Trigonal PbTlSeBr from first principles

This crystal was built from CaTlSeBr (R3m) by replacing Ca by Pb.

VASP relaxed the cell in r2SCAN+rVV10, with PBE PAW potentials (Se, Br, Tl_d, Pb_d), a 450 eV cutoff, Gaussian smearing of 0.02 eV. That geometry also served for the hybrid HSE06 (VASP). A copy was also relaxed with rev-vdW-DF2 (VASP).

Computing times, on virtual CPUs of a shared Intel Xeon server
Method | k-points | One run
r2SCAN+rVV10 (VASP) | 8×8×8 | 3.2 min on 2 CPUs
rev-vdW-DF2 (VASP) | 8×8×8 | 61 s on 2 CPUs
MVS (VASP) | 8×8×8 | 3 min on 1 CPU
r2SCAN+rVV10 (VASP, second run) | 8×8×8 | 2.7 min on 2 CPUs
DD-PBE0 (VASP) | 5×5×5 | 2.9 min on 16 CPUs
HSE06 (VASP) | 5×5×5 | 4.1 min on 16 CPUs
RPA@r2SCAN (VASP) | n/a | 47 min on 16 CPUs
One run is the wall time to compute the 4-atom cell from scratch, at fixed geometry with those k-points, plus any analysis of its bands, orbitals and charges, which differs between methods. One run of DD-PBE0 (VASP) leaves out the run for its permittivity. The RPA's time for a cell covers about twenty starts of its program, on the primitive cell and several k-meshes, which count as one run.

Spin-orbit coupling is left out of the properties listed below, though the crystal holds Pb and Tl. The formation energy's elemental references include the Br2 molecule.

Property | Method and value
Band gap (eV) | r2SCAN+rVV10 gives 1.12, HSE06 gives 1.39, rev-vdW-DF2 gives 0.90
Formation energy (eV/atom) | r2SCAN+rVV10 gives −0.841, rev-vdW-DF2 gives −0.751
Volume per atom (Å³) | r2SCAN+rVV10 gives 32.40, rev-vdW-DF2 gives 32.78
Harmonic-mean electron mass (m_e) | r2SCAN+rVV10 gives 0.459
Harmonic-mean hole mass (m_e) | r2SCAN+rVV10 gives 0.36, rev-vdW-DF2 gives 0.38

In r2SCAN+rVV10 the conduction edge is mainly Pb p and Tl p.

The RPA's numerical error is about 5 meV per atom in a crystal with a clear gap and 15 in one without, or at times three times that, so it doesn't resolve smaller differences. In RPA@r2SCAN (VASP), at the r2SCAN+rVV10 geometry, this crystal's formation energy from the elements is −0.792 eV/atom.

data_PbTlSeBr
_symmetry_space_group_name_H-M 'R3m'
_symmetry_Int_Tables_number 160
_cell_length_a 4.341
_cell_length_b 4.341
_cell_length_c 23.818
_cell_angle_alpha 90
_cell_angle_beta 90
_cell_angle_gamma 120
loop_
_atom_site_label
_atom_site_fract_x
_atom_site_fract_y
_atom_site_fract_z
Pb1 0 0 0.1937
Se1 0 0 0.5931
Br1 0 0 0.7743
Tl1 0 0 0.0117

Tl has 3 Br at 3.39 and 3 Se at 3.23 Å; Pb has 3 Br at 3.24 and 3 Se at 2.96 Å.